Relaxed structures: TaNbW2S8

One point defect at a time was put into TaNbW2S8: Ta vacancy; W vacancy. The perfect cell has 48 atoms. Its lattice was held, and the atoms relaxed.

TaNbW2S8 (P-6m2), relaxed in r2SCAN+D3(BJ):
{"group": "P-6m2", "cell": {"a": 3.245, "c": 24.566}, "sites": [["Nb", "1d", "1/3", "2/3", 0.5], ["S", "2g", 0, 0, 0.0641], ["S", "2g", 0, 0, 0.4356], ["S", "2h", "1/3", "2/3", 0.188], ["S", "2h", "1/3", "2/3", 0.3128], ["Ta", "1c", "1/3", "2/3", 0], ["W", "2g", 0, 0, 0.2504]]}

TaNbW2S8 (P-6m2), relaxed in rVV10:
{"group": "P-6m2", "cell": {"a": 3.289, "c": 24.731}, "sites": [["Nb", "1d", "1/3", "2/3", 0.5], ["S", "2g", 0, 0, 0.0647], ["S", "2g", 0, 0, 0.4351], ["S", "2h", "1/3", "2/3", 0.1873], ["S", "2h", "1/3", "2/3", 0.3132], ["Ta", "1c", "1/3", "2/3", 0], ["W", "2g", 0, 0, 0.2503]]}

A neutral Ta vacancy in TaNbW2S8 (P-6m2), 48-atom cell, relaxed in r2SCAN+D3(BJ):
{"group": "P-6m2", "cell": {"a": 6.49, "c": 24.566}, "sites": [["Nb", "1b", 0, 0, 0.5], ["Nb", "3k", 0.5, 0, 0.5], ["S", "2g", 0, 0, 0.188], ["S", "2g", 0, 0, 0.3128], ["S", "2h", "1/3", "2/3", 0.0622], ["S", "2h", "1/3", "2/3", 0.4356], ["S", "6n", 0.0006, 0.5003, 0.1881], ["S", "6n", 0.3333, 0.1667, 0.4356], ["S", "6n", 0.341, 0.1705, 0.0645], ["S", "6n", 0.5001, 0.0003, 0.3129], ["Ta", "3j", 0.507, 0.0139, 0], ["W", "2h", "1/3", "2/3", 0.2506], ["W", "6n", 0.3333, 0.1667, 0.2504]]}

A neutral Ta vacancy in TaNbW2S8 (P-6m2), 48-atom cell, relaxed in rVV10:
{"group": "P-6m2", "cell": {"a": 6.578, "c": 24.731}, "sites": [["Nb", "1b", 0, 0, 0.5], ["Nb", "3k", 0.5, 0, 0.5], ["S", "2g", 0, 0, 0.1871], ["S", "2g", 0, 0, 0.3131], ["S", "2h", "1/3", "2/3", 0.0626], ["S", "2h", "1/3", "2/3", 0.4351], ["S", "6n", 0.0007, 0.5003, 0.1873], ["S", "6n", 0.3333, 0.1667, 0.4351], ["S", "6n", 0.3401, 0.1701, 0.0648], ["S", "6n", 0.5001, 0.0003, 0.3132], ["Ta", "3j", 0.5068, 0.0136, 0], ["W", "2h", "1/3", "2/3", 0.2504], ["W", "6n", 0.3334, 0.1667, 0.2501]]}

A neutral W vacancy in TaNbW2S8 (P-6m2), 48-atom cell, relaxed in r2SCAN+D3(BJ):
{"group": "P3m1", "cell": {"a": 6.49, "c": 24.566}, "sites": [["Nb", "1c", "2/3", "1/3", 0.5007], ["Nb", "3d", 0.1707, 0.3414, 0.5011], ["S", "1a", 0, 0, 0.0625], ["S", "1a", 0, 0, 0.438], ["S", "1a", 0, 0, 0.5641], ["S", "1a", 0, 0, 0.9354], ["S", "1c", "2/3", "1/3", 0.188], ["S", "1c", "2/3", "1/3", 0.3128], ["S", "1c", "2/3", "1/3", 0.6892], ["S", "1c", "2/3", "1/3", 0.8097], ["S", "3d", 0.1667, 0.3333, 0.188], ["S", "3d", 0.1667, 0.3333, 0.3128], ["S", "3d", 0.1719, 0.3439, 0.6867], ["S", "3d", 0.1723, 0.3445, 0.8125], ["S", "3d", 0.5003, 0.0005, 0.0635], ["S", "3d", 0.5007, 0.0013, 0.9348], ["S", "3d", 0.5007, 0.0014, 0.4361], ["S", "3d", 0.5011, 0.0023, 0.5657], ["Ta", "1c", "2/3", "1/3", 0.9993], ["Ta", "3d", 0.1685, 0.337, 0.999], ["W", "1a", 0, 0, 0.2504], ["W", "3d", 0.0001, 0.5, 0.2504], ["W", "3d", 0.0188, 0.5094, 0.7495]]}

A neutral W vacancy in TaNbW2S8 (P-6m2), 48-atom cell, relaxed in rVV10:
{"group": "P3m1", "cell": {"a": 6.578, "c": 24.731}, "sites": [["Nb", "1c", "2/3", "1/3", 0.5007], ["Nb", "3d", 0.1675, 0.335, 0.5012], ["S", "1a", 0, 0, 0.0635], ["S", "1a", 0, 0, 0.4366], ["S", "1a", 0, 0, 0.5658], ["S", "1a", 0, 0, 0.9343], ["S", "1c", "2/3", "1/3", 0.1873], ["S", "1c", "2/3", "1/3", 0.3133], ["S", "1c", "2/3", "1/3", 0.6887], ["S", "1c", "2/3", "1/3", 0.8105], ["S", "3d", 0.0001, 0.5, 0.436], ["S", "3d", 0.0002, 0.5001, 0.0638], ["S", "3d", 0.1667, 0.3333, 0.1873], ["S", "3d", 0.1667, 0.3334, 0.3133], ["S", "3d", 0.1716, 0.3431, 0.6865], ["S", "3d", 0.1719, 0.3438, 0.813], ["S", "3d", 0.5004, 0.0007, 0.9343], ["S", "3d", 0.5005, 0.001, 0.566], ["Ta", "1c", "2/3", "1/3", 0.9993], ["Ta", "3d", 0.1671, 0.3341, 0.9989], ["W", "1a", 0, 0, 0.2503], ["W", "3d", 0, 0.5, 0.2503], ["W", "3d", 0.0174, 0.5087, 0.7496]]}
